ScBN2 (P2/m)

This crystal was built from ScAlN2 (P2/m; itself made from ScN by substitution) by replacing Al by B.

r2SCAN: meta-GGA DFT (our DFT code), gave the structure
PBEsol: plane-wave DFT (Quantum ESPRESSO), relaxed for itself
PET-OMat-S: machine-learned potential, relaxed for itself

Computing times, on virtual CPUs of a shared Intel Xeon server
Method | k-points | One run
r2SCAN (our DFT code) | 6×10×4 | 2.4 min on 1 CPU
r2SCAN (VASP) | 6×10×4 | not given
PBEsol (Quantum ESPRESSO) | 6×10×4 | not given
MGGAC (VASP) | 6×10×4 | not given
HSE06 (our DFT code) | 6×10×4 | 4.3 min on 4 CPUs
PET-OMat-S | n/a | 1.5 s on 1 CPU
One run is the wall time to compute the 12-atom cell from scratch, at fixed geometry with those k-points, plus any analysis of its bands, orbitals and charges, which differs between methods.

An atom moved by 0.8 Å as the cell relaxed, so its bonds may not be those that it was built with. The cell's proportions changed by 64% as it relaxed. A machine-learned potential finds that this structure, once disturbed, distorts and gains at least 685 meV per atom. The density of states is a broadened average over interpolated bands, and can be 20% or more from the value at the Fermi level itself.

The crystal is monoclinic (P2/m). Its primitive cell in extended XYZ format, in Å:
12
Lattice="6.7696 0 -0.9554 0 2.6989 0 -1.3653 0 6.9184" pbc="T T T"
N -0.683 0 3.459
N 3.616 0 0.611
N 1.788 0 5.352
N 2.702 1.349 2.982
N 1.448 1.349 0.749
N 3.956 1.349 5.214
B 3.172 0 4.803
B 2.232 0 1.16
B 3.385 1.349 -0.478
Sc 0 0 0
Sc 0.837 1.349 3.815
Sc 4.567 1.349 2.148

Property | r2SCAN | PBEsol | PET-OMat-S
Formation energy (eV/atom) | −0.567 | −0.611 | −0.502
Volume per atom (Å³) | 10.24 | 9.90 | 10.47
Density of states within 0.4 eV of E_F (states/eV per atom) | 0.11 | 0.12 | n/a

It has no band gap in r2SCAN, and the states at the Fermi level are mainly Sc d and N p. It has none in HSE06 either.

At 0 K, PET-OMat-S finds it unstable, with imaginary vibration at the zone centre (down to 473i cm⁻¹).